Monoclinic Y3Hg4Al2 from first principles

This crystal was built from Y3Zn4Al2 (C2/m) by replacing Zn by Hg.

Structure relaxed by r2SCAN in our DFT code. Relaxed separately: the hybrid HSE06 (our DFT code), PBEsol (our DFT code) and the machine-learned potential PET-OMat-S.

Computing times, on virtual CPUs of a shared AMD EPYC server
Method | k-points | One run
r2SCAN (our DFT code) | 8×8×4 | 1.8 min on 1 CPU
r2SCAN (GPAW) | 8×8×4 | not given
PBEsol (our DFT code) | 8×8×4 | 74 s on 1 CPU
MS0 (VASP) | 8×8×4 | not given
r2SCAN+SOC (our DFT code) | 8×8×4 | 72 s on 4 CPUs
HISS (our DFT code) | 8×8×4 | 79 s on 8 CPUs
HSE06 (our DFT code) | 8×8×4 | 87 s on 8 CPUs
PET-OMat-S | n/a | under 1 s on 1 CPU
One run is the wall time to compute the 9-atom cell from scratch, at fixed geometry with those k-points, plus any analysis of its bands, orbitals and charges, which differs between methods.

A machine-learned potential finds that this structure, once disturbed, distorts and gains at least 11 meV per atom. HSE06 tends to make a metal's bands too wide and its moments too large, so a GGA is often nearer to measurement. The density of states is a broadened average over interpolated bands, and can be 20% or more from the value at the Fermi level itself.

Formation energy (eV/atom): r2SCAN gives −0.547, HSE06 gives −0.573, PBEsol gives −0.566, PET-OMat-S gives −0.469
Volume per atom (Å³): r2SCAN gives 22.96, HSE06 gives 23.05, PBEsol gives 22.28, PET-OMat-S gives 23.34
Bulk modulus (GPa): PET-OMat-S gives 68
Density of states at E_F (states/eV per atom): r2SCAN gives 0.50, HSE06 gives 0.42, PBEsol gives 0.58
Highest phonon at Γ (cm⁻¹): PBEsol gives 287, PET-OMat-S gives 269

It has no band gap in r2SCAN. It has none in HISS or HSE06 either.

At 0 K, PBEsol finds no imaginary vibration at the zone centre, though PET-OMat-S finds a vibration that is very soft or unstable.

The crystal is monoclinic (C2/m). Its primitive cell in fractional coordinates:
a, b, c = 5.966, 5.966, 8.884 Å; α, β, γ = 112.93°, 112.93°, 46.18°
Al 0.3866 0.3866 0.7179
Al 0.6134 0.6134 0.2821
Hg 0.0858 0.0858 0.4121
Hg 0.9142 0.9142 0.5879
Hg 0.3066 0.3066 0.9628
Hg 0.6934 0.6934 0.0372
Y 0 0 0
Y 0.3376 0.3376 0.3251
Y 0.6624 0.6624 0.6749